Relaxed structures: Y2GaSnGe

One point defect at a time was put into Y2GaSnGe: Ga vacancy; Y vacancy. The perfect cell has 30 atoms. Its lattice was held, and the atoms relaxed.

Y2GaSnGe (P21/m), relaxed in PBEsol:
{"group": "P2_1/m", "cell": {"a": 4.161, "b": 8.567, "c": 6.334, "beta": 90.0}, "sites": [["Ga", "2e", 0.2512, 0.25, 0.4486], ["Ge", "2e", 0.2488, 0.25, 0.0561], ["Sn", "2e", 0.2501, 0.75, 0.2676], ["Y", "4f", 0.2499, 0.5323, 0.7539]]}

A neutral Ga vacancy in Y2GaSnGe (P21/m), 30-atom cell, relaxed in PBEsol:
29
Lattice="4.161 0 6.3335 0 8.5668 0 -8.3225 0 6.3338" pbc="T T T"
Ge -0.03 0 0.355
Sn 0.032 4.283 1.6
Ga 0.013 0 2.831
Ga -2.04 4.283 3.477
Ga 2.076 4.283 3.501
Sn -2.075 0 4.639
Sn 2.08 0 4.636
Y -4.106 2.43 4.801
Y 0.001 2.401 4.769
Y -4.106 6.137 4.801
Y 0.001 6.166 4.769
Ge -6.205 4.283 5.768
Ge -2.043 4.283 5.98
Ge 2.003 4.283 6.025
Ge -4.148 0 6.706
Ge -0.003 0 6.712
Y -6.227 1.871 7.882
Y -2.08 1.866 7.858
Y 2.069 1.875 7.914
Y -6.227 6.696 7.882
Y -2.08 6.701 7.858
Y 2.069 6.691 7.914
Sn -4.139 4.283 7.983
Sn -0.087 4.283 8.161
Ga -4.139 0 9.195
Ga -0.026 0 9.197
Sn -2.085 0 10.999
Y -4.213 2.436 11.156
Y -4.213 6.13 11.156

A neutral Y vacancy in Y2GaSnGe (P21/m), 30-atom cell, relaxed in PBEsol:
29
Lattice="4.161 0 6.3335 0 8.5668 0 -8.3225 0 6.3338" pbc="T T T"
Ge -0.01 0.022 0.344
Y -2.067 6.71 1.575
Sn -0.002 4.301 1.703
Ga 0.002 0.006 2.827
Ga -2.108 4.301 3.487
Ga 2.092 4.288 3.483
Sn 2.09 8.547 4.611
Sn -2.086 8.556 4.628
Y -4.172 2.405 4.756
Y 0.005 2.417 4.774
Y -0.034 6.146 4.842
Y -4.117 6.143 4.858
Ge -2.078 4.201 5.984
Ge -6.221 4.306 5.99
Ge 2.076 4.282 5.983
Ge 0.074 0.01 6.649
Ge -4.22 8.562 6.647
Y -2.084 1.795 7.879
Y -6.229 1.895 7.888
Y 2.075 1.891 7.905
Y -6.259 6.714 7.902
Sn -4.079 4.419 8.037
Sn -0.074 4.413 8.048
Ga -4.162 8.522 9.144
Ga -0.014 8.499 9.15
Ga -2.079 4.186 9.85
Sn -2.089 8.547 10.977
Y -4.164 2.419 11.076
Y -4.169 6.139 11.118
